Relaxed structures: SrGa2S4

In SrGa2S4, one S atom in 32 (site 1 of 2) was replaced by As or Sb. All runs used one cell of 56 atoms, in which the atoms and the lattice relaxed.

SrGa2S4 (Cccm), relaxed in HSE06:
{"group": "Cccm", "cell": {"a": 6.035, "b": 10.527, "c": 10.582}, "sites": [["Ga", "8l", 0.0013, 0.2636, 0], ["S", "8k", 0.25, 0.25, 0.1631], ["S", "8l", 0.2301, 0.0873, 0.5], ["Sr", "4a", 0, 0, 0.25]]}

SrGa2S4 (Cccm), relaxed in r2SCAN+D3(BJ)-ATM:
{"group": "Cccm", "cell": {"a": 6.002, "b": 10.427, "c": 10.485}, "sites": [["Ga", "8l", 0.0013, 0.2629, 0], ["S", "8k", 0.25, 0.25, 0.1648], ["S", "8l", 0.2326, 0.0855, 0.5], ["Sr", "4a", 0, 0, 0.25]]}

As substituting for S (site 1 of 2) in SrGa2S4 (Cccm), 1 in 32, spin-polarized, relaxed in HSE06:
56
Lattice="6.0971 10.5493 0 -6.005 10.4958 0 6.051 0.0268 10.6089" pbc="T T T"
S 1.673 6.164 0.035
Ga 0.024 7.73 0.018
Ga -2.98 8.04 0.018
S -4.629 9.607 0.035
S 1.421 9.588 0.007
S 1.72 16.732 0.007
S -1.478 7.885 1.743
S 4.573 7.912 1.724
S 1.57 13.16 1.702
As 1.524 2.637 1.864
Sr 0.038 10.537 2.638
Sr 3.102 15.783 2.638
Sr 3.214 5.344 2.692
Sr 5.932 10.481 2.692
S 1.568 7.902 3.594
S -1.436 13.158 3.578
S 4.577 13.162 3.578
S 1.573 18.418 3.594
Ga 3.04 2.495 5.286
S 1.651 4.353 5.288
Ga 0.04 7.741 5.298
Ga 6.101 7.775 5.34
Ga 3.045 8.049 5.34
S -1.354 9.596 5.293
S 1.453 11.444 5.296
S 7.495 11.471 5.288
Ga 3.084 13.022 5.312
Ga 0.056 13.298 5.312
Ga 6.105 13.329 5.286
S 1.687 14.876 5.296
S 4.495 16.724 5.293
Ga 3.101 18.579 5.298
S 4.464 6.205 5.35
S 4.682 9.619 5.35
S 4.54 2.641 7.017
S 1.528 7.887 7.044
S 7.618 7.937 7.044
S 4.605 13.183 7.017
Sr 0.054 10.531 7.942
Sr 3.087 15.789 7.942
Sr 3.038 5.261 7.967
Sr 6.107 10.563 7.967
S 1.57 13.16 8.831
S 7.621 13.187 8.849
S 4.573 7.912 8.901
S 4.619 18.435 8.888
Ga 6.054 2.718 10.575
S 4.423 4.326 10.576
Ga 9.112 8.056 10.603
S 10.715 11.432 10.556
S 4.723 11.498 10.576
Ga 9.117 13.036 10.578
Ga 3.092 13.106 10.575
Ga 6.126 13.337 10.578
S 4.528 14.942 10.556
Ga 6.13 18.318 10.603

As substituting for S (site 1 of 2) in SrGa2S4 (Cccm), 1 in 32, spin-polarized, relaxed in PBEsol:
56
Lattice="6.049 10.3491 0 -5.9581 10.2969 0 6.0036 0.0261 10.4257" pbc="T T T"
S 1.658 5.999 0.035
Ga 0.021 7.577 0.019
Ga -2.955 7.894 0.019
S 1.409 9.444 0.004
S -4.591 9.472 0.035
S 1.707 16.376 0.004
S 4.537 7.762 1.732
S 1.558 12.91 1.716
S -1.467 7.736 1.756
As 1.512 2.587 1.888
Sr 3.182 5.233 2.635
Sr 0.041 10.334 2.595
Sr 5.891 10.291 2.635
Sr 3.075 15.487 2.595
S 1.554 7.748 3.489
S -1.424 12.903 3.473
S 4.54 12.917 3.473
S 1.561 18.072 3.489
Ga 3.019 2.443 5.193
S 1.638 4.313 5.187
Ga 0.041 7.59 5.206
Ga 6.054 7.628 5.245
Ga 3.02 7.896 5.245
S -1.343 9.457 5.204
S 1.444 11.183 5.204
S 7.435 11.211 5.187
Ga 3.06 12.774 5.221
Ga 0.055 13.047 5.221
Ga 6.055 13.081 5.193
S 1.671 14.637 5.204
S 4.458 16.364 5.204
Ga 3.075 18.231 5.206
S 4.432 6.045 5.257
S 4.641 9.479 5.257
S 4.503 2.59 6.937
S 4.571 12.934 6.937
S 1.516 7.735 6.963
S 7.558 7.789 6.963
Sr 3.017 5.163 7.826
Sr 0.057 10.333 7.806
Sr 6.057 10.361 7.826
Sr 3.059 15.487 7.806
S 1.558 12.91 8.639
S 4.537 7.762 8.706
S 7.561 12.936 8.656
S 4.582 18.085 8.69
Ga 6.017 2.664 10.406
S 4.394 4.284 10.4
Ga 9.042 7.904 10.418
S 4.68 11.239 10.4
S 10.626 11.172 10.375
Ga 9.045 12.789 10.398
Ga 3.057 12.86 10.406
Ga 6.077 13.084 10.398
S 4.496 14.701 10.375
Ga 6.081 17.969 10.418

As substituting for S (site 1 of 2) in SrGa2S4 (Cccm), 1 in 32, spin-polarized, relaxed in r2SCAN:
56
Lattice="6.0822 10.5249 0 -5.995 10.4743 0 6.0386 0.0253 10.5916" pbc="T T T"
S 1.658 6.143 0.034
Ga 0.022 7.72 0.018
Ga -2.976 8.017 0.018
S -4.612 9.594 0.034
S 1.425 9.573 0.006
S 1.703 16.689 0.006
S -1.477 7.868 1.745
S 4.562 7.894 1.726
S 1.564 13.131 1.706
As 1.521 2.631 1.857
Sr 0.037 10.513 2.635
Sr 3.091 15.749 2.635
Sr 3.2 5.325 2.683
Sr 5.923 10.463 2.683
S 1.561 7.883 3.582
S -1.434 13.127 3.569
S 4.563 13.134 3.569
S 1.567 18.379 3.582
Ga 3.034 2.495 5.281
S 1.638 4.349 5.279
S 4.463 6.183 5.34
Ga 0.038 7.731 5.29
Ga 6.086 7.765 5.329
Ga 3.037 8.023 5.329
S -1.362 9.582 5.286
S 4.661 9.604 5.34
S 1.457 11.411 5.289
S 7.486 11.438 5.279
Ga 3.074 13 5.306
Ga 0.054 13.261 5.306
Ga 6.089 13.293 5.281
S 1.672 14.85 5.289
S 4.491 16.679 5.286
Ga 3.09 18.531 5.29
S 4.53 2.634 7.014
S 1.524 7.869 7.037
S 7.599 7.919 7.037
S 4.593 13.153 7.014
Sr 0.052 10.507 7.929
Sr 3.076 15.754 7.929
Sr 3.032 5.251 7.952
Sr 6.091 10.537 7.952
S 1.564 13.131 8.807
S 7.603 13.156 8.831
S 4.562 7.894 8.881
S 4.605 18.393 8.867
S 10.679 11.399 10.538
S 4.526 14.913 10.538
Ga 6.043 2.704 10.558
S 4.425 4.323 10.56
Ga 9.092 8.03 10.586
S 4.699 11.465 10.56
Ga 9.096 13.015 10.562
Ga 3.08 13.084 10.558
Ga 6.11 13.298 10.562
Ga 6.113 18.282 10.586

As substituting for S (site 1 of 2) in SrGa2S4 (Cccm), 1 in 32, spin-polarized, relaxed in r2SCAN+D3(BJ)-ATM:
56
Lattice="6.0611 10.4435 0 -5.9756 10.3941 0 6.0184 0.0247 10.513" pbc="T T T"
S 1.646 6.08 0.034
Ga 0.02 7.66 0.017
Ga -2.966 7.956 0.017
S -4.591 9.535 0.034
S 1.424 9.511 0.005
S 1.692 16.549 0.005
S -1.473 7.808 1.745
S 4.546 7.833 1.724
S 1.558 13.03 1.708
As 1.515 2.611 1.856
Sr 0.038 10.43 2.616
Sr 3.078 15.629 2.616
Sr 3.189 5.278 2.66
Sr 5.903 10.388 2.66
S 1.555 7.82 3.541
S -1.431 13.024 3.531
S 4.547 13.036 3.531
S 1.561 18.24 3.541
Ga 3.024 2.474 5.243
S 1.629 4.329 5.24
S -1.362 9.522 5.247
S 1.456 11.31 5.249
S 7.462 11.336 5.24
Ga 6.067 13.191 5.243
S 1.66 14.749 5.249
S 4.478 16.538 5.247
S 4.453 6.122 5.3
Ga 0.038 7.671 5.25
Ga 6.065 7.706 5.288
Ga 3.026 7.959 5.288
S 4.639 9.543 5.3
Ga 3.063 12.901 5.268
Ga 0.053 13.158 5.268
Ga 3.078 18.389 5.25
S 4.515 2.613 6.975
S 1.519 7.807 6.997
S 7.573 7.858 6.997
S 4.576 13.053 6.975
Sr 3.022 5.21 7.894
Sr 0.052 10.425 7.871
Sr 6.069 10.455 7.894
Sr 3.064 15.635 7.871
S 1.558 13.03 8.728
S 4.546 7.833 8.801
S 7.576 13.054 8.754
S 4.589 18.251 8.788
Ga 6.025 2.68 10.479
S 4.416 4.302 10.485
Ga 9.061 7.966 10.506
S 10.636 11.297 10.46
S 4.675 11.363 10.485
Ga 9.065 12.916 10.486
Ga 3.067 12.985 10.479
Ga 6.088 13.193 10.486
S 4.517 14.812 10.46
Ga 6.091 18.143 10.506

Sb substituting for S (site 1 of 2) in SrGa2S4 (Cccm), 1 in 32, spin-polarized, relaxed in HSE06:
56
Lattice="6.1344 10.582 0 -5.9931 10.5001 0 6.0637 0.0409 10.6548" pbc="T T T"
S 1.701 6.181 0.033
Ga 0.042 7.741 0.018
Ga -2.968 8.05 0.018
S -4.627 9.611 0.033
S 1.44 9.601 0.007
S 1.768 16.772 0.007
S -1.463 7.896 1.743
S 4.601 7.937 1.705
S 1.604 13.187 1.69
Sb 1.534 2.646 1.992
Sr 0.059 10.566 2.644
Sr 3.149 15.808 2.644
Sr 3.303 5.408 2.714
Sr 5.898 10.465 2.714
S 1.6 7.925 3.62
S -1.406 13.187 3.625
S 4.614 13.186 3.625
S 1.608 18.448 3.62
Ga 3.053 2.509 5.34
S 1.658 4.363 5.346
Ga 0.058 7.752 5.313
S -1.338 9.606 5.304
S 1.485 11.467 5.321
S 7.544 11.51 5.346
Ga 6.149 13.364 5.34
S 1.723 14.906 5.321
S 4.547 16.767 5.304
Ga 3.15 18.621 5.313
S 4.493 6.232 5.392
Ga 6.134 7.801 5.377
Ga 3.067 8.072 5.377
S 4.708 9.641 5.392
Ga 3.115 13.05 5.353
Ga 0.093 13.324 5.353
S 4.566 2.658 7.058
S 1.539 7.901 7.069
S 7.662 7.972 7.069
S 4.636 13.215 7.058
Sr 3.047 5.278 8.009
Sr 0.077 10.543 7.964
Sr 6.155 10.595 8.009
Sr 3.131 15.831 7.964
S 1.604 13.187 8.847
S 4.601 7.937 8.948
S 7.668 13.228 8.872
S 4.671 18.478 8.918
Ga 6.041 2.711 10.567
S 4.418 4.332 10.597
Ga 9.146 8.087 10.629
S 4.784 11.541 10.597
S 10.738 11.456 10.562
Ga 9.156 13.073 10.603
Ga 3.16 13.162 10.567
Ga 6.18 13.382 10.603
S 4.598 14.999 10.562
Ga 6.19 18.368 10.629

Sb substituting for S (site 1 of 2) in SrGa2S4 (Cccm), 1 in 32, spin-polarized, relaxed in PBEsol:
56
Lattice="6.0874 10.3862 0 -5.9423 10.303 0 6.0149 0.0416 10.4673" pbc="T T T"
S 1.689 6.018 0.035
Ga 0.042 7.59 0.02
Ga -2.941 7.906 0.02
S -4.587 9.478 0.035
S 1.429 9.461 0.005
S 1.759 16.422 0.005
S 4.566 7.79 1.708
S 1.594 12.941 1.709
S -1.449 7.748 1.757
Sb 1.522 2.597 2.009
Sr 0.064 10.363 2.6
Sr 3.125 15.519 2.6
Sr 3.277 5.3 2.656
Sr 5.854 10.28 2.656
S 1.588 7.774 3.514
S -1.393 12.934 3.518
S 4.582 12.948 3.518
S 1.6 18.108 3.514
Ga 3.031 2.456 5.246
S 1.649 4.325 5.24
Ga 0.06 7.602 5.22
S -1.324 9.469 5.213
S 1.479 11.21 5.224
S 7.482 11.255 5.24
Ga 6.1 13.123 5.246
S 1.71 14.673 5.224
S 4.513 16.414 5.213
Ga 3.128 18.281 5.22
S 4.464 6.075 5.299
Ga 6.088 7.657 5.281
Ga 3.044 7.922 5.281
S 4.668 9.505 5.299
Ga 3.093 12.806 5.257
Ga 0.096 13.076 5.257
S 4.529 2.609 6.976
S 1.528 7.75 6.987
S 7.603 7.83 6.987
S 4.602 12.97 6.976
Sr 0.083 10.346 7.824
Sr 3.106 15.536 7.824
Sr 3.029 5.184 7.867
Sr 6.103 10.396 7.867
S 1.594 12.941 8.641
S 7.609 12.983 8.678
S 4.638 18.134 8.713
S 4.566 7.79 8.75
Ga 6.005 2.654 10.386
S 4.391 4.291 10.42
Ga 9.075 7.939 10.436
S 10.65 11.199 10.379
S 4.74 11.288 10.42
Ga 9.086 12.832 10.424
Ga 3.127 12.925 10.386
Ga 6.133 13.134 10.424
S 4.569 14.766 10.379
Ga 6.143 18.027 10.436

Sb substituting for S (site 1 of 2) in SrGa2S4 (Cccm), 1 in 32, spin-polarized, relaxed in r2SCAN:
56
Lattice="6.1203 10.5585 0 -5.9833 10.479 0 6.0518 0.0397 10.6391" pbc="T T T"
S 1.686 6.16 0.031
Ga 0.041 7.732 0.018
Ga -2.964 8.027 0.018
S -4.609 9.598 0.031
S 1.445 9.587 0.007
S 1.752 16.73 0.007
S -1.462 7.879 1.746
S 4.59 7.919 1.705
S 1.599 13.158 1.696
Sb 1.53 2.64 1.983
Sr 0.058 10.542 2.642
Sr 3.139 15.775 2.642
Sr 3.294 5.391 2.706
Sr 5.887 10.447 2.706
S 1.594 7.906 3.609
S -1.403 13.157 3.618
S 4.6 13.159 3.618
S 1.603 18.41 3.609
Ga 3.047 2.509 5.336
S 1.647 4.36 5.339
Ga 0.056 7.742 5.307
S -1.346 9.593 5.298
S 1.489 11.435 5.315
S 7.534 11.478 5.339
Ga 3.105 13.028 5.348
Ga 0.092 13.289 5.348
Ga 6.133 13.329 5.336
S 1.708 14.881 5.315
S 4.543 16.724 5.298
Ga 3.141 18.575 5.307
S 4.493 6.211 5.384
Ga 6.12 7.791 5.367
Ga 3.06 8.047 5.367
S 4.688 9.627 5.384
S 4.557 2.652 7.056
S 1.536 7.884 7.064
S 7.644 7.954 7.064
S 4.624 13.185 7.056
Sr 3.042 5.269 7.996
Sr 0.076 10.52 7.952
Sr 6.139 10.569 7.996
Sr 3.121 15.797 7.952
S 1.599 13.158 8.821
S 4.59 7.919 8.929
S 7.65 13.198 8.856
S 4.659 18.438 8.898
Ga 6.031 2.697 10.548
S 10.703 11.425 10.545
Ga 3.15 13.14 10.548
S 4.598 14.971 10.545
S 4.42 4.33 10.583
Ga 9.127 8.062 10.612
S 4.761 11.507 10.583
Ga 9.136 13.053 10.59
Ga 6.165 13.343 10.59
Ga 6.174 18.334 10.612

Sb substituting for S (site 1 of 2) in SrGa2S4 (Cccm), 1 in 32, spin-polarized, relaxed in r2SCAN+D3(BJ)-ATM:
56
Lattice="6.0997 10.4775 0 -5.9622 10.3981 0 6.0309 0.0397 10.5595" pbc="T T T"
S 1.676 6.098 0.033
Ga 0.04 7.67 0.019
Ga -2.953 7.966 0.019
S -4.589 9.539 0.033
S 1.444 9.524 0.007
S 1.743 16.59 0.007
S -1.456 7.818 1.747
S 4.575 7.858 1.703
S 1.594 13.057 1.7
Sb 1.525 2.619 1.978
Sr 0.06 10.458 2.623
Sr 3.127 15.657 2.623
Sr 3.284 5.344 2.684
Sr 5.866 10.372 2.684
S 1.589 7.842 3.568
S -1.397 13.052 3.579
S 4.584 13.062 3.579
S 1.598 18.272 3.568
Ga 3.037 2.487 5.296
S 1.64 4.34 5.297
S 4.484 6.15 5.344
Ga 0.057 7.68 5.266
Ga 6.1 7.734 5.326
Ga 3.05 7.983 5.326
S -1.344 9.532 5.258
S 4.665 9.566 5.344
S 1.49 11.334 5.274
S 7.51 11.376 5.297
Ga 3.095 12.929 5.309
Ga 0.092 13.185 5.309
Ga 6.112 13.229 5.296
S 1.697 14.781 5.274
S 4.531 16.583 5.258
Ga 3.13 18.434 5.266
S 4.541 2.63 7.016
S 1.531 7.821 7.023
S 7.618 7.896 7.023
S 4.609 13.086 7.016
Sr 3.033 5.229 7.937
Sr 0.078 10.436 7.892
Sr 6.117 10.487 7.937
Sr 3.11 15.678 7.892
S 1.594 13.057 8.738
S 4.575 7.858 8.85
S 7.625 13.097 8.78
S 4.644 18.296 8.817
Ga 6.012 2.671 10.465
S 4.412 4.309 10.508
Ga 9.096 7.999 10.531
S 10.659 11.322 10.467
S 4.737 11.407 10.508
Ga 3.138 13.045 10.465
Ga 9.105 12.955 10.515
Ga 6.144 13.239 10.515
S 4.59 14.871 10.467
Ga 6.153 18.195 10.531
